BaMn3Co4O12 (Im-3)

The starting structure is that of SrMn7O12 (Im-3), with the Mn on one of its sites replaced by Co, and Sr replaced by Ba.

Method
VASP relaxed the atoms and the lattice in PBE+U, with PBE PAW potentials (O, Mn_pv, Co, Ba_sv_GW), a 520 eV cutoff, Gaussian smearing of 0.05 eV, U = 3.9 eV on Mn d, U = 3.32 eV on Co d and 5×5×5 k-points along the computed cell's own vectors. r2SCAN was run once at that geometry, with no U, from the same starting spins. The spins are collinear and spin–orbit coupling is left out, so no moment has an orbital part. An atom's moment is the part within a sphere round it, so the atoms' moments needn't add up to the cell's. In a test, such moments on V to Ni lay typically 0.2 to 0.4 μB from measured ordered moments. In a test, a search of spin orders like the one below ended with antiparallel spins for three in four known antiferromagnets, and with parallel ones for seven in eight ferromagnets.

Computing times, on virtual CPUs of a shared server
Method | k-points | Work | Runs | Total CPU time
PBE+U (VASP) | 5×5×5 | 1 cell of 20 atoms, relaxed | 15 | 28 h
r2SCAN (VASP) | 5×5×5 | 1 cell of 20 atoms, fixed geometry | 1 | 44 min
A total includes any relaxation, mostly from another method's geometry, and further runs for band edges, spin states, other properties or references, whose cells and meshes can differ.

In a metal, r2SCAN tends to overstate moments. The PBE+U formation energy is against the pure elements, each relaxed by the same method but with no U on Mn or Co. It includes the fitted corrections of Wang et al. (2021) that the Materials Project uses: −0.687 eV for each O, −1.668 eV for each Mn and −1.638 eV for each Co. In a test on known compounds, such values lay typically 0.05 eV per atom from measured enthalpies, and over 0.18 in one case of ten. It doesn't show whether the crystal is stable against other compounds.

Structure
The crystal is cubic, Im-3 (No. 204), with a = 7.446 Å. These and the sites are of the conventional cell, and the computed one has 20 atoms.

Element | Site | Position | Spin moment in PBE+U (μB) | Spin moment in r2SCAN (μB)
O | 24g | 0, 0.3146, 0.1865 | −0.09 | 0.00
Mn | 6b | 0, 0, 1/2 | 3.95 | 3.81
Co | 8c | 1/4, 1/4, 1/4 | 1.95 | 1.76
Ba | 2a | 0, 0, 0 | 0.00 | 0.00

Results
Property | Method and value
Net spin moment of the 20-atom cell | PBE+U gives 19.00 μB, r2SCAN gives 18.99 μB
Formation energy | PBE+U gives −1.687 eV/atom
Volume | PBE+U gives 10.32 Å³ per atom

In PBE+U the state given has parallel spins, and no gap or one of under 0.1 eV. Its spins started with sizes of 5 μB on Mn and 4 μB on Co. The crystal was first relaxed from a start with parallel spins, and two other patterns of signs were then tried at that geometry. The first state is the one given. The nearest other had antiparallel spins that don't cancel, with a net moment of 3.78 μB for this cell, and lay 106 meV per atom of Co or Mn above it. An order that wasn't tried may lie lower. The same was done from low starting moments on Co, which ended 24 meV per atom higher, with no moment on Co. The relaxation kept the symmetry of the atoms and their starting spins. Any distortions of under 0.02 Å were then averaged out.